Relaxed structures: MgYRh

Films of MgYRh were cut with (001) or (010) faces. Each has the bulk's composition, and bare surfaces. Indices refer to the conventional cell of the ordered crystal (Pnma). The in-plane lattice was held at the bulk's, and all atoms relaxed.

MgYRh (Pnma), relaxed in r2SCAN+SOC:
{"group": "Pnma", "cell": {"a": 7.056, "b": 4.094, "c": 8.539}, "sites": [["Mg", "4c", 0.1363, 0.25, 0.4424], ["Rh", "4c", 0.2479, 0.75, 0.6307], ["Y", "4c", 0.0356, 0.25, 0.824]]}

The (001) surface of MgYRh (Pnma), 12.7 Å film, relaxed in r2SCAN:
18
Lattice="7.0591 0 0 0 4.0952 0 0 0 24.4451" pbc="T T F"
Y 0.114 1.024 6.627
Rh 5.472 3.071 7.107
Mg 2.681 3.071 7.399
Mg 4.511 1.024 8.47
Rh 1.821 1.024 8.944
Y 6.855 3.071 9.481
Y 3.296 3.071 10.707
Rh 5.288 1.024 11.16
Mg 0.975 1.024 11.71
Mg 6.084 3.071 12.735
Rh 1.772 3.071 13.285
Y 3.763 1.024 13.738
Y 0.204 1.024 14.964
Rh 5.238 3.071 15.501
Mg 2.548 3.071 15.975
Mg 4.378 1.024 17.046
Rh 1.587 1.024 17.338
Y 6.945 3.071 17.818

The (001) surface of MgYRh (Pnma), 12.7 Å film, relaxed in PBEsol:
18
Lattice="6.9917 0 0 0 4.0602 0 0 0 24.4451" pbc="T T F"
Y 0.119 1.015 6.673
Rh 5.427 3.045 7.133
Mg 2.649 3.045 7.415
Mg 4.462 1.015 8.506
Rh 1.782 1.015 8.985
Y 6.776 3.045 9.502
Y 3.252 3.045 10.721
Rh 5.223 1.015 11.161
Mg 0.968 1.015 11.706
Mg 6.024 3.045 12.739
Rh 1.768 3.045 13.285
Y 3.74 1.015 13.724
Y 0.216 1.015 14.943
Rh 5.21 3.045 15.46
Mg 2.53 3.045 15.939
Mg 4.343 1.015 17.03
Rh 1.564 1.015 17.312
Y 6.873 3.045 17.772

The (001) surface of MgYRh (Pnma), 12.7 Å film, relaxed in r2SCAN+SOC:
18
Lattice="7.0578 0 0 0 4.0951 0 0 0 24.4451" pbc="T T F"
Y 0.115 1.024 6.626
Rh 5.47 3.071 7.106
Mg 2.68 3.071 7.399
Mg 4.511 1.024 8.47
Rh 1.821 1.024 8.945
Y 6.854 3.071 9.481
Y 3.295 3.071 10.708
Rh 5.287 1.024 11.159
Mg 0.974 1.024 11.71
Mg 6.083 3.071 12.735
Rh 1.771 3.071 13.286
Y 3.763 1.024 13.737
Y 0.204 1.024 14.964
Rh 5.236 3.071 15.5
Mg 2.547 3.071 15.975
Mg 4.377 1.024 17.046
Rh 1.587 1.024 17.339
Y 6.943 3.071 17.819

The (010) surface of MgYRh (Pnma), 8.1 Å film, relaxed in r2SCAN:
24
Lattice="8.5306 0 0 0 7.0591 0 0 0 19.0923" pbc="T T F"
Mg 3.661 0.807 6.346
Mg 0.604 4.336 6.346
Y 7.206 0.315 6.618
Y 5.59 3.844 6.618
Rh 1.106 1.666 6.692
Rh 3.16 5.195 6.692
Rh 5.396 1.736 8.31
Rh 7.4 5.266 8.31
Mg 8.058 2.597 8.528
Y 2.728 3.213 8.537
Mg 4.738 6.126 8.528
Y 1.537 6.742 8.537
Y 6.994 0.317 10.555
Mg 3.793 0.933 10.564
Y 5.802 3.846 10.555
Mg 0.473 4.462 10.564
Rh 1.131 1.793 10.782
Rh 3.134 5.323 10.782
Rh 5.371 1.864 12.4
Rh 7.425 5.393 12.4
Y 2.941 3.215 12.475
Y 1.324 6.744 12.475
Mg 7.927 2.723 12.747
Mg 4.869 6.252 12.747

The (010) surface of MgYRh (Pnma), 8.1 Å film, relaxed in PBEsol:
24
Lattice="8.4715 0 0 0 6.9917 0 0 0 19.0923" pbc="T T F"
Mg 3.632 0.807 6.36
Mg 0.604 4.303 6.36
Y 7.148 0.323 6.644
Y 5.559 3.819 6.644
Rh 1.089 1.637 6.72
Rh 3.147 5.133 6.72
Rh 5.36 1.736 8.34
Rh 7.348 5.232 8.34
Mg 7.993 2.575 8.546
Y 2.718 3.174 8.547
Mg 4.714 6.071 8.546
Y 1.518 6.67 8.547
Y 6.954 0.322 10.545
Mg 3.758 0.921 10.547
Y 5.754 3.818 10.545
Mg 0.478 4.417 10.547
Rh 1.124 1.76 10.752
Rh 3.112 5.256 10.752
Rh 5.325 1.859 12.372
Y 2.912 3.172 12.448
Rh 7.383 5.355 12.372
Y 1.324 6.668 12.448
Mg 7.868 2.689 12.732
Mg 4.84 6.185 12.732

The (010) surface of MgYRh (Pnma), 8.1 Å film, relaxed in r2SCAN+SOC:
24
Lattice="8.5339 0 0 0 7.0578 0 0 0 19.0923" pbc="T T F"
Mg 3.663 0.807 6.346
Mg 0.604 4.336 6.346
Y 7.208 0.315 6.618
Y 5.593 3.844 6.618
Rh 1.106 1.667 6.692
Rh 3.161 5.195 6.692
Rh 5.399 1.736 8.311
Rh 7.402 5.265 8.311
Mg 8.061 2.596 8.528
Y 2.73 3.213 8.537
Mg 4.74 6.125 8.528
Y 1.537 6.742 8.537
Y 6.997 0.316 10.555
Mg 3.794 0.933 10.564
Y 5.804 3.845 10.555
Mg 0.473 4.462 10.564
Rh 1.132 1.793 10.781
Rh 3.135 5.322 10.781
Rh 5.373 1.862 12.401
Rh 7.428 5.391 12.401
Y 2.941 3.214 12.475
Y 1.326 6.742 12.475
Mg 7.93 2.721 12.747
Mg 4.871 6.25 12.747
